Crystal record: TaSn2PtS8 (P2/m)

The starting structure is that of SnS2 (P-3m1), with 1/4 of the Sn replaced by Pt and 1/4 of the Sn replaced by Ta in one ordered arrangement.

We optimised the atoms and lattice with plane-wave r2SCAN+rVV10 in VASP, keeping the symmetry. We then ran the hybrid HSE06 (VASP) on the result. For comparison we relaxed it with rev-vdW-DF2 (VASP).

Computing times, on virtual CPUs of a shared Intel Xeon server
Method | k-points | One run
r2SCAN+rVV10 (VASP) | 5×9×3 | 3.9 min on 8 CPUs
rev-vdW-DF2 (VASP) | 5×9×3 | 2.6 min on 4 CPUs
revTPSS (VASP) | 5×9×3 | 3.6 min on 4 CPUs
SCAN+rVV10 (VASP) | 5×9×3 | 3.8 min on 4 CPUs
HSE06 (VASP) | 6×10×4 | 78 min on 16 CPUs
One run is the wall time to compute the 12-atom cell from scratch, at fixed geometry with those k-points, plus any analysis of its bands, orbitals and charges, which differs between methods. HSE06 (VASP) takes its exact exchange from every second k-point along each axis.

A machine-learned potential finds that this structure, once disturbed, distorts and gains at least 16 meV per atom. The formation energy's elemental references include the S8 molecule. HSE06 tends to make a metal's bands too wide and its moments too large, so a GGA is often nearer to measurement. The density of states is a broadened average over interpolated bands, and can be 20% or more from the value at the Fermi level itself. The k-mesh alone can make changes of about 3% in the density of states, so its trend here is hardly resolved. A review of the runs doubts the density of states, as the average over energy may be far from the value at the Fermi level itself, and can even change the other way.

Formation energy (eV/atom): r2SCAN+rVV10 gives −0.657, rev-vdW-DF2 gives −0.594
Volume per atom (Å³): r2SCAN+rVV10 gives 21.49, rev-vdW-DF2 gives 21.32
Density of states within 0.4 eV of E_F (states/eV per atom): r2SCAN+rVV10 gives 0.23, HSE06 gives 0.17, rev-vdW-DF2 gives 0.25

It has no band gap in r2SCAN+rVV10. It has none in HSE06 either.

Monoclinic, P2/m (No. 10), with a = 6.200 Å, b = 3.586 Å, c = 11.597 Å, β = 90.1°
S 2n (0.836, 1/2, 0.1120), 2n (0.167, 1/2, 0.3718), 2m (0.327, 0, 0.1172), 2m (0.334, 0, 0.6292)
Sn 1c (0, 0, 1/2), 1h (1/2, 1/2, 1/2)
Ta 1e (1/2, 1/2, 0)
Pt 1a (0, 0, 0)